Relaxed structures: Ta

The crystal structure of Ta was changed from bcc to fcc or hcp. The composition was held, and the atoms and the lattice relaxed within each structure's symmetry.

Ta (Im-3m), relaxed in MS2 (GPAW):
{"group": "Im-3m", "cell": {"a": 3.278}, "sites": [["Ta", "2a", 0, 0, 0]]}

Ta (Fm-3m), unstable to distortion according to a learned potential, relaxed in MS2 (GPAW):
{"group": "Fm-3m", "cell": {"a": 4.174}, "sites": [["Ta", "4a", 0, 0, 0]]}

Ta (P63/mmc), unstable to distortion according to a learned potential, relaxed in MS2 (GPAW):
{"group": "P6_3/mmc", "cell": {"a": 2.868, "c": 5.076}, "sites": [["Ta", "2c", "1/3", "2/3", 0.25]]}
